Relaxed structures: Pd7Au

In Pd7Au, every Au atom was replaced by Li, Zn, Cd or Hg. Each began in the structure of Pd7Au, and the atoms and the lattice relaxed within its symmetry.

Pd7Au (Fm-3m), relaxed in LDA (GPAW):
{"group": "Fm-3m", "cell": {"a": 7.744}, "sites": [["Au", "4b", 0, 0, 0.5], ["Pd", "4a", 0, 0, 0], ["Pd", "24d", 0, 0.25, 0.25]]}

Pd7Au (Fm-3m), relaxed in mBEEF (VASP):
{"group": "Fm-3m", "cell": {"a": 7.829}, "sites": [["Au", "4b", 0, 0, 0.5], ["Pd", "4a", 0, 0, 0], ["Pd", "24d", 0, 0.25, 0.25]]}

Pd7Au (Fm-3m), relaxed in r2SCAN+SOC (our DFT code):
{"group": "Fm-3m", "cell": {"a": 7.867}, "sites": [["Au", "4b", 0, 0, 0.5], ["Pd", "4a", 0, 0, 0], ["Pd", "24d", 0, 0.25, 0.25]]}

Pd7Au (Fm-3m), relaxed in HISS+SOC (our DFT code):
{"group": "Fm-3m", "cell": {"a": 7.87}, "sites": [["Au", "4b", 0, 0, 0.5], ["Pd", "4a", 0, 0, 0], ["Pd", "24d", 0, 0.25, 0.25]]}

Pd7Au (Fm-3m), relaxed in optB88-vdW (CP2K):
{"group": "Fm-3m", "cell": {"a": 7.96}, "sites": [["Au", "4b", 0, 0, 0.5], ["Pd", "4a", 0, 0, 0], ["Pd", "24d", 0, 0.25, 0.25]]}

Pd7Li (Fm-3m), relaxed in r2SCAN+SOC (our DFT code):
{"group": "Fm-3m", "cell": {"a": 7.755}, "sites": [["Li", "4b", 0, 0, 0.5], ["Pd", "4a", 0, 0, 0], ["Pd", "24d", 0, 0.25, 0.25]]}

Pd7Li (Fm-3m), relaxed in HISS+SOC (our DFT code):
{"group": "Fm-3m", "cell": {"a": 7.762}, "sites": [["Li", "4b", 0, 0, 0.5], ["Pd", "4a", 0, 0, 0], ["Pd", "24d", 0, 0.25, 0.25]]}

Pd7Li (Fm-3m), relaxed in HSE06 (our DFT code):
{"group": "Fm-3m", "cell": {"a": 7.76}, "sites": [["Li", "4b", 0, 0, 0.5], ["Pd", "4a", 0, 0, 0], ["Pd", "24d", 0, 0.25, 0.25]]}

Pd7Zn (Fm-3m), relaxed in r2SCAN+SOC (our DFT code):
{"group": "Fm-3m", "cell": {"a": 7.779}, "sites": [["Pd", "4a", 0, 0, 0], ["Pd", "24d", 0, 0.25, 0.25], ["Zn", "4b", 0, 0, 0.5]]}

Pd7Zn (Fm-3m), relaxed in HISS+SOC (our DFT code):
{"group": "Fm-3m", "cell": {"a": 7.782}, "sites": [["Pd", "4a", 0, 0, 0], ["Pd", "24d", 0, 0.25, 0.25], ["Zn", "4b", 0, 0, 0.5]]}

Pd7Zn (Fm-3m), relaxed in HSE06 (our DFT code):
{"group": "Fm-3m", "cell": {"a": 7.786}, "sites": [["Pd", "4a", 0, 0, 0], ["Pd", "24d", 0, 0.25, 0.25], ["Zn", "4b", 0, 0, 0.5]]}

Pd7Cd (Fm-3m), relaxed in r2SCAN+SOC (our DFT code):
{"group": "Fm-3m", "cell": {"a": 7.891}, "sites": [["Cd", "4b", 0, 0, 0.5], ["Pd", "4a", 0, 0, 0], ["Pd", "24d", 0, 0.25, 0.25]]}

Pd7Cd (Fm-3m), relaxed in HISS+SOC (our DFT code):
{"group": "Fm-3m", "cell": {"a": 7.894}, "sites": [["Cd", "4b", 0, 0, 0.5], ["Pd", "4a", 0, 0, 0], ["Pd", "24d", 0, 0.25, 0.25]]}

Pd7Hg (Fm-3m), relaxed in LDA (GPAW):
{"group": "Fm-3m", "cell": {"a": 7.781}, "sites": [["Hg", "4b", 0, 0, 0.5], ["Pd", "4a", 0, 0, 0], ["Pd", "24d", 0, 0.25, 0.25]]}

Pd7Hg (Fm-3m), relaxed in mBEEF (VASP):
{"group": "Fm-3m", "cell": {"a": 7.89}, "sites": [["Hg", "4b", 0, 0, 0.5], ["Pd", "4a", 0, 0, 0], ["Pd", "24d", 0, 0.25, 0.25]]}

Pd7Hg (Fm-3m), relaxed in r2SCAN+SOC (our DFT code):
{"group": "Fm-3m", "cell": {"a": 7.914}, "sites": [["Hg", "4b", 0, 0, 0.5], ["Pd", "4a", 0, 0, 0], ["Pd", "24d", 0, 0.25, 0.25]]}

Pd7Hg (Fm-3m), relaxed in HISS+SOC (our DFT code):
{"group": "Fm-3m", "cell": {"a": 7.912}, "sites": [["Hg", "4b", 0, 0, 0.5], ["Pd", "4a", 0, 0, 0], ["Pd", "24d", 0, 0.25, 0.25]]}

Pd7Hg (Fm-3m), relaxed in HSE06 (our DFT code):
{"group": "Fm-3m", "cell": {"a": 7.919}, "sites": [["Hg", "4b", 0, 0, 0.5], ["Pd", "4a", 0, 0, 0], ["Pd", "24d", 0, 0.25, 0.25]]}

Pd7Hg (Fm-3m), relaxed in optB88-vdW (CP2K):
{"group": "Fm-3m", "cell": {"a": 8.019}, "sites": [["Hg", "4b", 0, 0, 0.5], ["Pd", "4a", 0, 0, 0], ["Pd", "24d", 0, 0.25, 0.25]]}
